Relaxed structures: Sb2WO6

Biaxial strain was applied to Sb2WO6 in the (010) plane. Positive strain is tensile. The atoms and the rest of the lattice relaxed, so that the only stress is the imposed one.

Sb2WO6 (Aea2), unstable to distortion according to a learned potential, relaxed in PBEsol (VASP):
{"group": "Aea2", "cell": {"a": 5.314, "b": 16.884, "c": 5.42}, "sites": [["O", "8b", 0.104, 0.1064, 0.9337], ["O", "8b", 0.1908, 0.2378, 0.2516], ["O", "8b", 0.2494, 0.4765, 0.7083], ["Sb", "8b", 0.045, 0.1729, 0.5661], ["W", "4a", 0, 0, 0.9907]]}

Sb2WO6 (Aea2), -2% biaxial strain in the (010) plane, relaxed in PBEsol (VASP):
{"group": "Aea2", "cell": {"a": 5.208, "b": 17.396, "c": 5.311}, "sites": [["O", "8b", 0.1239, 0.1022, 0.9385], ["O", "8b", 0.1809, 0.2318, 0.2499], ["O", "8b", 0.2486, 0.4726, 0.2083], ["Sb", "8b", 0.042, 0.1716, 0.5657], ["W", "4a", 0, 0, 0.9851]]}

Sb2WO6 (Aea2), -1% biaxial strain in the (010) plane, relaxed in PBEsol (VASP):
{"group": "Aea2", "cell": {"a": 5.261, "b": 17.149, "c": 5.365}, "sites": [["O", "8b", 0.1145, 0.1042, 0.9364], ["O", "8b", 0.1861, 0.2347, 0.2508], ["O", "8b", 0.2497, 0.4744, 0.2089], ["Sb", "8b", 0.0441, 0.1722, 0.5646], ["W", "4a", 0, 0, 0.9885]]}

Sb2WO6 (Aea2), +1% biaxial strain in the (010) plane, relaxed in PBEsol (VASP):
{"group": "Aea2", "cell": {"a": 5.367, "b": 16.629, "c": 5.474}, "sites": [["O", "8b", 0.0934, 0.1085, 0.9305], ["O", "8b", 0.1947, 0.2407, 0.2521], ["O", "8b", 0.2487, 0.4786, 0.7064], ["Sb", "8b", 0.0447, 0.1736, 0.5701], ["W", "4a", 0, 0, 0.9918]]}

Sb2WO6 (Aea2), +2% biaxial strain in the (010) plane, relaxed in PBEsol (VASP):
{"group": "Aea2", "cell": {"a": 5.42, "b": 16.393, "c": 5.528}, "sites": [["O", "8b", 0.0788, 0.1107, 0.9271], ["O", "8b", 0.2017, 0.244, 0.2521], ["O", "8b", 0.2484, 0.4816, 0.7032], ["Sb", "8b", 0.0412, 0.1743, 0.5769], ["W", "4a", 0, 0, 0.9916]]}

Sb2WO6 (Aea2), +2% biaxial strain in the (010) plane, other dimensions held, relaxed in PBEsol (VASP):
{"group": "Aea2", "cell": {"a": 5.42, "b": 16.885, "c": 5.528}, "sites": [["O", "8b", 0.0936, 0.1069, 0.9272], ["O", "8b", 0.1902, 0.2395, 0.253], ["O", "8b", 0.2469, 0.4793, 0.7013], ["Sb", "8b", 0.0482, 0.1742, 0.5785], ["W", "4a", 0, 0, 0.9899]]}
